Relaxed structures: Ge7Si9

In Ge7Si9, every Ge atom was replaced by C or Sn. Each began in the structure of Ge7Si9, and the atoms and the lattice relaxed within its symmetry.

Sn7Si9 (P3m1), unstable to distortion according to a learned potential, relaxed in PBE (VASP):
{"group": "P3m1", "cell": {"a": 3.818, "c": 33.353}, "sites": [["Si", "1a", 0, 0, 0.0332], ["Si", "1a", 0, 0, 0.1044], ["Si", "1a", 0, 0, 0.2243], ["Si", "1a", 0, 0, 0.6181], ["Si", "1b", "1/3", "2/3", 0.0087], ["Si", "1b", "1/3", "2/3", 0.1288], ["Si", "1b", "1/3", "2/3", 0.2003], ["Si", "1b", "1/3", "2/3", 0.6414], ["Si", "1b", "1/3", "2/3", 0.9384], ["Sn", "1a", 0, 0, 0.3031], ["Sn", "1a", 0, 0, 0.5382], ["Sn", "1a", 0, 0, 0.8037], ["Sn", "1a", 0, 0, 0.8963], ["Sn", "1b", "1/3", "2/3", 0.3628], ["Sn", "1b", "1/3", "2/3", 0.4755], ["Sn", "1b", "1/3", "2/3", 0.7228]]}

Sn7Si9 (P3m1), held on the lattice of Ge7Si9, relaxed in r2SCAN (VASP):
{"group": "P3m1", "cell": {"a": 3.898, "c": 25.777}, "sites": [["Si", "1a", 0, 0, 0.0223], ["Si", "1a", 0, 0, 0.1095], ["Si", "1a", 0, 0, 0.2367], ["Si", "1a", 0, 0, 0.622], ["Si", "1b", "1/3", "2/3", 0.0007], ["Si", "1b", "1/3", "2/3", 0.1304], ["Si", "1b", "1/3", "2/3", 0.2177], ["Si", "1b", "1/3", "2/3", 0.637], ["Si", "1b", "1/3", "2/3", 0.9141], ["Sn", "1a", 0, 0, 0.3304], ["Sn", "1a", 0, 0, 0.5282], ["Sn", "1a", 0, 0, 0.7806], ["Sn", "1a", 0, 0, 0.8808], ["Sn", "1b", "1/3", "2/3", 0.3799], ["Sn", "1b", "1/3", "2/3", 0.4789], ["Sn", "1b", "1/3", "2/3", 0.7308]]}

Sn7Si9 (P3m1), held on the lattice of Ge7Si9, relaxed in PBE (VASP):
{"group": "P3m1", "cell": {"a": 3.933, "c": 25.985}, "sites": [["Si", "1a", 0, 0, 0.0228], ["Si", "1a", 0, 0, 0.1101], ["Si", "1a", 0, 0, 0.2344], ["Si", "1a", 0, 0, 0.6237], ["Si", "1b", "1/3", "2/3", 0.0018], ["Si", "1b", "1/3", "2/3", 0.1297], ["Si", "1b", "1/3", "2/3", 0.217], ["Si", "1b", "1/3", "2/3", 0.6362], ["Si", "1b", "1/3", "2/3", 0.9151], ["Sn", "1a", 0, 0, 0.3285], ["Sn", "1a", 0, 0, 0.5294], ["Sn", "1a", 0, 0, 0.7811], ["Sn", "1a", 0, 0, 0.8818], ["Sn", "1b", "1/3", "2/3", 0.3792], ["Sn", "1b", "1/3", "2/3", 0.4789], ["Sn", "1b", "1/3", "2/3", 0.7304]]}
